Relaxed structures: MgWO4

Films of MgWO4 with (001) faces were cut to different thicknesses. Each has the bulk's composition, and bare surfaces. Indices refer to the conventional cell of the ordered crystal (P2/c). The in-plane lattice was held at the bulk's, and all atoms relaxed.

The (001) surface of MgWO4 (P2/c), 4.9 Å film, relaxed in PBEsol (VASP):
12
Lattice="4.6892 0 0 0 5.6818 0 0 0 17.2842" pbc="T T F"
O 3.684 2.858 6.543
O 3.684 5.664 6.545
W 4.247 1.421 7.422
Mg 2.78 4.261 7.523
O 1.34 1.42 7.725
O 0.951 4.259 8.176
O 3.637 1.423 9.108
O 3.249 4.262 9.559
Mg 1.808 1.421 9.761
W 0.341 4.261 9.862
O 0.905 0.018 10.739
O 0.904 2.823 10.741

The (001) surface of MgWO4 (P2/c), 7.4 Å film, relaxed in PBEsol (VASP):
18
Lattice="4.6892 0 0 0 5.6818 0 0 0 19.7505" pbc="T T F"
O 3.877 5.243 6.482
O 3.535 2.292 6.62
W 4.409 0.997 7.446
Mg 2.455 3.81 7.365
O 1.266 1.946 7.854
O 0.978 4.978 8.344
O 3.577 0.657 9.057
O 3.43 3.484 9.123
Mg 2.282 1.93 9.875
W 4.626 4.614 9.875
O 1.133 3.484 10.627
O 0.986 0.657 10.693
O 3.585 4.978 11.407
O 3.297 1.946 11.896
W 0.154 0.997 12.305
Mg 2.109 3.81 12.386
O 1.029 2.292 13.131
O 0.686 5.243 13.268

The (001) surface of MgWO4 (P2/c), 9.9 Å film, relaxed in PBEsol (VASP):
24
Lattice="4.6892 0 0 0 5.6818 0 0 0 22.2168" pbc="T T F"
O 3.95 5.406 6.443
O 3.521 2.471 6.609
W 4.377 1.167 7.439
Mg 2.619 4.064 7.379
O 1.263 2.003 7.876
O 1.052 5.034 8.34
O 3.559 0.747 9.017
O 3.47 3.639 9.153
Mg 2.168 1.955 9.796
W 0.093 4.696 9.875
O 0.906 0.628 10.745
O 1.171 3.507 10.656
O 3.632 5.054 11.472
O 3.367 2.175 11.561
W 4.445 0.986 12.342
Mg 2.37 3.727 12.421
O 1.068 2.043 13.064
O 0.979 4.935 13.2
O 3.486 0.648 13.877
O 3.275 3.679 14.341
Mg 1.919 1.618 14.838
W 0.161 4.514 14.778
O 1.017 3.211 15.608
O 0.588 0.276 15.774
